Relaxed structures: AgInAsCl

Biaxial strain was applied to AgInAsCl in the (001) plane. Positive strain is tensile. Indices refer to the conventional cell of the ordered crystal (I212121). The atoms and the rest of the lattice relaxed, so that the only stress is the imposed one.

AgInAsCl (I212121), relaxed in LDA (GPAW):
{"group": "I2_12_12_1", "cell": {"a": 6.028, "b": 6.455, "c": 10.563}, "sites": [["Ag", "4c", 0, 0.25, 0.1222], ["As", "4a", 0.2179, 0.5, 0.25], ["Cl", "4b", 0.25, 0.0376, 0.5], ["In", "4c", 0, 0.25, 0.6605]]}

AgInAsCl (I212121), -0.5% biaxial strain in the (001) plane, relaxed in PBEsol (VASP):
{"group": "I2_12_12_1", "cell": {"a": 6.097, "b": 6.52, "c": 10.905}, "sites": [["Ag", "4c", 0, 0.25, 0.1269], ["As", "4a", 0.2203, 0.5, 0.25], ["Cl", "4b", 0.25, 0.0415, 0.5], ["In", "4c", 0, 0.25, 0.6595]]}

AgInAsCl (I212121), -1% biaxial strain in the (001) plane, relaxed in PBEsol (VASP):
{"group": "I2_12_12_1", "cell": {"a": 6.066, "b": 6.487, "c": 10.984}, "sites": [["Ag", "4c", 0, 0.25, 0.1253], ["As", "4a", 0.2185, 0.5, 0.25], ["Cl", "4b", 0.25, 0.0415, 0.5], ["In", "4c", 0, 0.25, 0.66]]}

AgInAsCl (I212121), -1.5% biaxial strain in the (001) plane, relaxed in PBEsol (VASP):
{"group": "I2_12_12_1", "cell": {"a": 6.036, "b": 6.455, "c": 11.066}, "sites": [["Ag", "4c", 0, 0.25, 0.1239], ["As", "4a", 0.2167, 0.5, 0.25], ["Cl", "4b", 0.25, 0.0414, 0.5], ["In", "4c", 0, 0.25, 0.6604]]}

AgInAsCl (I212121), -1.5% biaxial strain in the (001) plane, relaxed in LDA (GPAW):
{"group": "I2_12_12_1", "cell": {"a": 5.94, "b": 6.358, "c": 10.83}, "sites": [["Ag", "4c", 0, 0.25, 0.1185], ["As", "4a", 0.2128, 0.5, 0.25], ["Cl", "4b", 0.25, 0.0383, 0.5], ["In", "4c", 0, 0.25, 0.6614]]}

AgInAsCl (I212121), -1.5% biaxial strain in the (001) plane, other dimensions held, relaxed in PBEsol (VASP):
{"group": "I2_12_12_1", "cell": {"a": 6.036, "b": 6.455, "c": 10.824}, "sites": [["Ag", "4c", 0, 0.25, 0.1203], ["As", "4a", 0.215, 0.5, 0.25], ["Cl", "4b", 0.25, 0.0411, 0.5], ["In", "4c", 0, 0.25, 0.6619]]}
